Crystal record: Ti2PI (P-6m2)

This crystal was built from Ti2PBr (P-6m2; itself made from TiS by substitution) by replacing Br by I.

How was it computed?
The geometry is from PBE (VASP, 450 eV cutoff) under symmetry constraints. Values from the machine-learned potential PET-OMat-S and revTPSS (VASP) follow a separate relaxation.

Computing times, on virtual CPUs of a shared server
Method | k-points | One run
PBE (VASP) | 12×12×5 | 41 s on 1 CPU
revTPSS (VASP) | 12×12×5 | 83 s on 2 CPUs
PET-OMat-S | n/a | under 1 s on 1 CPU
One run is the wall time to compute the 4-atom cell from scratch, at fixed geometry with those k-points, plus any analysis of its bands, orbitals and charges, which differs between methods.

The density of states is a broadened average over interpolated bands, and can be 20% or more from the value at the Fermi level itself. The formation energy's elemental references include the I2 molecule and orthorhombic P.

Where are the atoms?
data_Ti2PI
_symmetry_space_group_name_H-M 'P-6m2'
_symmetry_Int_Tables_number 187
_cell_length_a 3.51
_cell_length_b 3.51
_cell_length_c 7.085
_cell_angle_alpha 90
_cell_angle_beta 90
_cell_angle_gamma 120
loop_
_atom_site_label
_atom_site_fract_x
_atom_site_fract_y
_atom_site_fract_z
P1 0 0 0.5
Ti1 0.6667 0.3333 0.291
I1 0 0 0

What does the calculation predict?
Property | PBE | PET-OMat-S | revTPSS
Formation energy (eV/atom) | −0.652 | −0.684 | −0.703
Volume per atom (Å³) | 18.89 | 18.93 | 18.27
Bulk modulus (GPa) | n/a | 86 | n/a
Density of states within 0.4 eV of E_F (states/eV per atom) | 0.68 | n/a | 0.55
Shear modulus (GPa) | n/a | 60 | n/a
Debye temperature from elasticity (K) | n/a | 405 | n/a

It has no band gap in PBE, and the states at the Fermi level are mainly Ti d.

What is known of its stability?
At 0 K, local-orbital PBE in the program SIESTA finds no imaginary vibration at the zone centre.